Crystal record: TaCu2 (Cmcm)

TaCu2 was modelled from TaRh2 (Pnma) by relaxing it anew from a structure of space group Cmcm, then replacing Rh by Cu.

VASP relaxed the cell in r2SCAN, with PBE PAW potentials (Cu, Ta_pv), a 500 eV cutoff, Gaussian smearing of 0.1 eV. A copy was also relaxed with PBEsol (VASP) and the machine-learned potential PET-OMat-S.

Computing times, on virtual CPUs of a shared Intel Xeon server
Method | k-points | One run
r2SCAN (VASP) | 11×11×10 | 3.1 min on 16 CPUs
PBEsol (VASP) | 11×11×10 | 3.1 min on 2 CPUs
PET-OMat-S | n/a | under 1 s on 1 CPU
One run is the wall time to compute the 6-atom cell from scratch, at fixed geometry with those k-points, plus any analysis of its bands, orbitals and charges, which differs between methods.

The density of states is a broadened average over interpolated bands, and can be 20% or more from the value at the Fermi level itself.

Method | Formation energy (eV/atom) | Volume per atom (Å³) | Bulk modulus (GPa) | Density of states at E_F (states/eV per atom)
r2SCAN | 0.142 | 13.80 | n/a | 0.64
PBEsol | 0.130 | 13.60 | n/a | 0.72
PET-OMat-S | 0.132 | 14.07 | 162 | n/a

It has no band gap in r2SCAN, and the states at the Fermi level are mainly Ta d and Cu d.

At 0 K, PET-OMat-S finds no imaginary vibration in a supercell of 48 atoms. In r2SCAN it is unstable against its elements.

{"space_group": "Cmcm (No. 63)", "abc_angstrom": [3.884, 11.354, 3.756], "angles": [90, 90, 90], "sites": [["Cu", "4c", 0, 0.4111, 0.25], ["Cu", "4c", 0, 0.749, 0.25], ["Ta", "4c", 0, 0.0887, 0.25]]}